Sc2Al3InN6 (P1)

This crystal was modelled from ScIn2N3 (Cc; itself made from InN by substitution) by replacing 75% of the In by Al in an ordered pattern.

The geometry is from PBE (VASP, 520 eV cutoff). Values from the machine-learned potential MACE-MPA-0 follow a separate relaxation.

Computing times, on virtual CPUs of a shared server
Method | k-points | One run
PBE (VASP) | 5×5×4 | 4.7 min on 2 CPUs
MACE-MPA-0 | n/a | 1 s on 1 CPU
One run is the wall time to compute the 12-atom cell from scratch, at fixed geometry with those k-points, plus any analysis of its bands, orbitals and charges, which differs between methods.

data_Sc2Al3InN6
_symmetry_space_group_name_H-M 'P1'
_symmetry_Int_Tables_number 1
_cell_length_a 5.788
_cell_length_b 5.805
_cell_length_c 6.157
_cell_angle_alpha 90.23
_cell_angle_beta 117.3
_cell_angle_gamma 119.89
loop_
_atom_site_label
_atom_site_fract_x
_atom_site_fract_y
_atom_site_fract_z
N1 0.258 0.5175 0.1146
N2 0.5401 0.3703 0.6029
N3 0.5479 0.1928 0.1239
N4 0.9101 0.0089 0.6223
N5 0.9472 0.9149 0.1396
N6 0.2551 0.7245 0.5898
Sc1 0.8371 0.334 0.5173
Sc2 0.5087 0.8388 0.9974
Al1 0.4983 0.6613 0.4905
In1 0.843 0.5111 0.0183
Al2 0.164 0.1579 0.9997
Al3 0.1705 0.008 0.5038

Sc has 4 N at 2.06 to 2.17 Å; Al has 4 N at 1.88 to 1.97 Å; In has 4 N at 2.14 to 2.17 Å.

Property | PBE | MACE-MPA-0
Band gap (eV) | 2.71 | n/a
Formation energy (eV/atom) | −1.182 | −1.234
Volume per atom (Å³) | 12.66 | 12.59
Bulk modulus (GPa) | n/a | 146
Harmonic-mean electron mass (m_e) | 0.372 | n/a
Harmonic-mean hole mass (m_e) | 1.13 | n/a

In PBE the gap is direct; the valence edge is mainly N p.

At 0 K, MACE-MPA-0 finds no imaginary vibration at the zone centre. Its PBE energy of mixing from ScIn2N3 and ScAl2N3 in the Cc structure is +31 meV/atom.